Relaxed structures: Pb5HgTe6

In Pb5HgTe6, one Te atom in 24 (site 1 of 2) was replaced by S, Se or Br. All runs used one cell of 48 atoms, in which the atoms and the lattice relaxed.

Pb5HgTe6 (C2/m), relaxed in PBEsol:
{"group": "C2/m", "cell": {"a": 7.769, "b": 13.602, "c": 7.828, "beta": 110.16}, "sites": [["Hg", "2d", 0, 0.5, 0.5], ["Pb", "2a", 0, 0, 0], ["Pb", "4g", 0, 0.3278, 0], ["Pb", "4h", 0, 0.1635, 0.5], ["Te", "4i", 0.2411, 0.5, 0.2483], ["Te", "8j", 0.24, 0.3392, 0.7408]]}

Pb5HgTe6 (C2/m), relaxed in revPBE0:
{"group": "C2/m", "cell": {"a": 7.853, "b": 13.893, "c": 8.027, "beta": 110.39}, "sites": [["Hg", "2d", 0, 0.5, 0.5], ["Pb", "2a", 0, 0, 0], ["Pb", "4g", 0, 0.3312, 0], ["Pb", "4h", 0, 0.1645, 0.5], ["Te", "4i", 0.2379, 0.5, 0.2556], ["Te", "8j", 0.2414, 0.3395, 0.7424]]}

Pb5HgTe6 (C2/m), relaxed in HSE06:
{"group": "C2/m", "cell": {"a": 7.787, "b": 13.833, "c": 7.98, "beta": 110.38}, "sites": [["Hg", "2d", 0, 0.5, 0.5], ["Pb", "2a", 0, 0, 0], ["Pb", "4g", 0, 0.3308, 0], ["Pb", "4h", 0, 0.1643, 0.5], ["Te", "4i", 0.2368, 0.5, 0.2571], ["Te", "8j", 0.2418, 0.3395, 0.7427]]}

S substituting for Te (site 1 of 2) in Pb5HgTe6 (C2/m), 1 in 24, relaxed in PBEsol:
48
Lattice="-6.5719 6.7476 7.4073 -6.5719 -6.7476 7.4073 8.9973 6.7476 7.2578" pbc="T T T"
Pb -1.279 2.074 3.823
Te -4.08 -2.159 5.498
Te -4.08 2.159 5.498
Te -0.178 4.6 5.467
S -0.251 0 5.658
Pb 1.089 2.153 7.191
Pb -2.566 0 7.28
Pb 5.088 4.397 7.31
Pb -6.564 -2.335 7.439
Pb -6.564 2.335 7.439
Pb -2.709 4.408 7.361
Te -1.346 6.748 9.087
Te 6.255 6.748 9.137
Te -5.297 0 9.205
Te 2.432 4.477 9.18
Te -1.385 -2.163 9.31
Te -1.385 2.163 9.31
Te -5.275 -4.619 9.385
Te -5.275 4.619 9.385
Hg -3.679 6.748 10.828
Hg 3.739 6.748 10.781
Hg -7.724 0 10.944
Hg 0.066 0 10.9
Pb 3.771 2.221 10.991
Pb -0.132 4.536 11.014
Pb -0.132 8.96 11.014
Pb -4.012 -2.218 11.08
Pb -4.012 2.218 11.08
Pb -7.851 4.674 11.23
Te 1.04 2.172 12.811
Te -2.849 4.641 12.849
Te -2.849 8.854 12.849
Te 1.04 11.323 12.811
Te -2.636 0 12.89
Te -6.749 2.148 12.875
Te 1.257 6.748 12.864
Te -10.532 0 13.024
Pb -5.482 4.595 14.598
Pb -5.218 0 14.658
Pb -1.483 2.351 14.717
Pb -1.343 6.748 14.719
Pb -13.122 0 14.8
Pb -9.281 2.34 14.768
Te -4.103 6.748 16.505
Te -4.14 2.271 16.587
Te -0.138 4.526 16.708
Te -0.138 8.969 16.708
Pb -2.801 4.527 18.399

Se substituting for Te (site 1 of 2) in Pb5HgTe6 (C2/m), 1 in 24, relaxed in PBEsol:
48
Lattice="-6.5689 6.7652 7.402 -6.5689 -6.7652 7.402 9.0029 6.7652 7.2615" pbc="T T T"
Pb -1.302 2.127 3.77
Te -4.072 -2.161 5.498
Te -4.072 2.161 5.498
Te -0.169 4.599 5.469
Se -0.161 0 5.61
Pb 1.139 2.224 7.247
Pb -2.578 0 7.3
Pb 5.097 4.414 7.306
Pb -6.572 -2.337 7.427
Pb -6.572 2.337 7.427
Pb -2.703 4.424 7.357
Te -1.369 6.765 9.105
Te 6.301 6.765 9.108
Te -5.316 0 9.205
Te 2.464 4.533 9.205
Te -1.385 -2.178 9.301
Te -1.385 2.178 9.301
Te -5.271 -4.623 9.363
Te -5.271 4.623 9.363
Hg 3.815 6.765 10.822
Hg 0.032 0 10.909
Hg -3.728 6.765 10.858
Hg -7.742 0 10.967
Pb 3.772 2.226 10.992
Pb -0.124 4.551 11.017
Pb -0.124 8.98 11.017
Pb -4.012 -2.219 11.069
Pb -4.012 2.219 11.069
Pb -7.871 4.638 11.172
Te 1.053 2.179 12.806
Te -2.844 4.635 12.837
Te -2.844 8.895 12.837
Te 1.053 11.351 12.806
Te -2.643 0 12.884
Te -6.737 2.166 12.871
Te 1.234 6.765 12.871
Te -10.496 0 12.985
Pb -5.43 4.542 14.649
Pb -5.24 0 14.659
Pb -1.472 2.351 14.708
Pb -1.368 6.765 14.703
Pb -13.096 0 14.776
Pb -9.272 2.342 14.759
Te -4.109 6.765 16.526
Te -4.105 2.232 16.607
Te -0.144 4.556 16.675
Te -0.144 8.974 16.675
Pb -2.797 4.539 18.394

Br substituting for Te (site 1 of 2) in Pb5HgTe6 (C2/m), 1 in 24, relaxed in PBEsol:
48
Lattice="-6.5725 6.7946 7.4622 -6.5725 -6.7946 7.4622 8.9548 6.7946 7.2744" pbc="T T T"
Pb -1.355 2.242 3.682
Te -4.012 -2.215 5.523
Te -4.012 2.215 5.523
Te -0.139 4.601 5.463
Br -0.148 0 5.622
Pb 5.066 4.433 7.312
Pb 8.896 6.795 7.315
Pb 1.193 2.383 7.4
Pb -2.689 4.436 7.423
Pb -6.569 -2.359 7.463
Pb -2.813 0 7.503
Pb -6.569 2.359 7.463
Te -1.353 6.795 9.134
Te 6.222 6.795 9.136
Te 2.485 4.567 9.239
Te -1.37 -2.188 9.327
Te -5.364 0 9.266
Te -1.37 2.188 9.327
Te -5.248 -4.631 9.394
Te -5.248 4.631 9.394
Hg -3.736 6.795 10.893
Hg -0.061 0 11.01
Pb 3.718 2.211 11.043
Pb -4.04 -2.215 11.129
Pb -4.04 2.215 11.129
Pb -7.928 4.552 11.145
Pb -0.16 4.571 11.085
Hg 3.748 6.795 11.073
Pb -0.16 9.018 11.085
Hg -8.071 0 11.296
Te 1.046 2.189 12.832
Te 1.046 11.401 12.832
Te -6.711 2.194 12.926
Te -2.853 4.648 12.872
Te 1.198 6.795 12.926
Te -2.853 8.941 12.872
Te -2.67 0 12.953
Te -10.55 0 13.131
Pb -1.483 6.795 14.746
Pb -5.265 0 14.751
Pb -1.506 2.362 14.774
Pb -9.262 2.358 14.885
Pb -5.379 4.411 14.862
Te -4.13 6.795 16.589
Te -4.087 2.228 16.702
Te -0.157 4.586 16.724
Te -0.157 9.003 16.724
Pb -2.854 4.584 18.505

Br substituting for Te (site 1 of 2) in Pb5HgTe6 (C2/m), 1 in 24, relaxed in r2SCAN:
48
Lattice="-6.6615 6.8661 7.516 -6.6615 -6.8661 7.516 9.2139 6.8661 7.4483" pbc="T T T"
Pb -1.366 2.307 3.73
Te -4.015 -2.279 5.64
Br -0.099 0 5.643
Te -4.015 2.279 5.64
Te -0.083 4.665 5.553
Pb 5.223 4.509 7.442
Pb 1.292 2.388 7.508
Pb -2.693 4.519 7.499
Pb 9.072 6.866 7.523
Pb -2.813 0 7.589
Te 2.588 4.564 9.334
Te -1.273 6.866 9.315
Te -1.337 -2.235 9.42
Te -5.351 0 9.379
Te -1.337 2.235 9.42
Te 6.434 6.866 9.365
Te -5.295 -4.673 9.489
Te -5.295 4.673 9.489
Hg -3.737 6.866 10.906
Hg 0.071 0 11.082
Pb -4.058 -2.261 11.238
Pb -4.058 2.261 11.238
Pb 3.888 2.287 11.232
Pb -8.028 4.559 11.246
Pb -0.088 4.571 11.223
Pb -0.088 9.161 11.223
Hg 3.907 6.866 11.305
Hg -8.318 0 11.464
Te -2.783 4.699 13.043
Te -2.783 9.034 13.044
Te -2.612 0 13.103
Te -6.745 2.201 13.069
Te 1.213 2.232 13.074
Te 1.317 6.866 13.11
Te 1.213 11.5 13.074
Te -10.724 0 13.235
Pb -5.233 0 14.89
Pb -1.409 6.866 14.917
Pb -9.354 2.347 15.015
Pb -1.438 2.357 14.958
Pb -5.37 4.478 15.024
Pb 2.546 4.531 14.95
Pb 2.546 9.202 14.95
Te -4.075 6.866 16.83
Te -4.074 2.302 16.85
Te -0.028 4.638 16.964
Te -0.028 9.094 16.964
Pb -2.773 4.579 18.748
